Computed properties of MnCo2PtNi4 (P4/mmm)

MnCo2PtNi4 was derived from MnFe2PtNi4 (P4/mmm; itself made from NiFe by substitution) by replacing Fe by Co.

How was it computed?
PBEsol: plane-wave DFT (VASP), gave the structure
HSE06: hybrid DFT (our DFT code), at the PBEsol geometry

Computing times, on virtual CPUs of a shared AMD EPYC server
Method | k-points | One run
PBEsol (VASP) | 11×11×5 | not given
mBEEF (VASP) | 11×11×5 | not given
r2SCAN (our DFT code) | 11×11×5 | 2.6 min on 2 CPUs
HSE06 (our DFT code) | 9×9×4 | 89 s on 12 CPUs
PBEsol+DMFT (w2dynamics) | 14×14×6 | not given
One run is the wall time to compute the 8-atom cell from scratch, at fixed geometry with those k-points, plus any analysis of its bands, orbitals and charges, which differs between methods. DMFT's k-points and times are for primitive cells, which can have fewer atoms, and one run covers its bands and all the iterations of its loop.

The formation energy's elemental references include antiferromagnetic fcc Mn. The anisotropy is the energy with the spins across an axis, as a mean over such directions, less that with them along it. Here that axis is the crystal's main axis of symmetry. It is the spin-orbit part alone, with no dipolar or shape energy, for a perfectly ordered crystal at 0 K, from the magnetic force theorem on a finer k-mesh than the one listed (in the first method, 18×18×9). In tests on 17 metals, PBEsol gave the measured sign for 16, but came within a factor of two for only 10. HSE06 tends to make a metal's bands too wide and its moments too large, so a GGA is often nearer to measurement. Bulk MnCo2PtNi4 was computed with parallel spins. At its relaxed geometry under PBEsol, the lower of two antiparallel starts ends about 15 meV per magnetic atom higher, and no other order was tried.

Where are the atoms?
Tetragonal, P4/mmm (No. 123), with a = 3.526 Å, c = 7.220 Å
Mn 1c (1/2, 1/2, 0)
Co 1a (0, 0, 0), 1b (0, 0, 1/2)
Ni 4i (0, 1/2, 0.244)
Pt 1d (1/2, 1/2, 1/2)

What does the calculation predict?
Property | PBEsol | HSE06
Formation energy (eV/atom) | −0.016 | n/a
Spin moment per atom (μB) | 1.08 | 1.43
Volume per atom (Å³) | 11.22 | n/a
Magnetocrystalline anisotropy (positive for an easy axis), in meV/atom | −0.378 | n/a

It has no band gap in PBEsol, and the states at the Fermi level are mainly Ni d and Co d. It has none in HSE06 either. In our DFT code, PBEsol gives a magnetocrystalline anisotropy (positive for an easy axis) of −0.473 meV/atom. LDA in our DFT code disagrees on the magnetocrystalline anisotropy (positive for an easy axis), giving −0.635 meV/atom. r2SCAN in our DFT code disagrees on the magnetocrystalline anisotropy (positive for an easy axis), giving −0.226 meV/atom. Dynamical mean-field theory (PBEsol+DMFT in w2dynamics; U = 7.3 eV and J = 0.88 eV on Co d; U = 6 eV and J = 0.76 eV on Mn d; U = 8.5 eV and J = 0.93 eV on Ni d) describes the paramagnet at 600 K. Such results depend on U and J. The paramagnet is a metal whose carriers scatter off the localised d electrons of Mn, so no mass enhancement is given. It has unscreened d moments of up to 3.2 μB.

What is known of its stability?
At 0 K, PBEsol in our DFT code finds no imaginary vibration at the zone centre.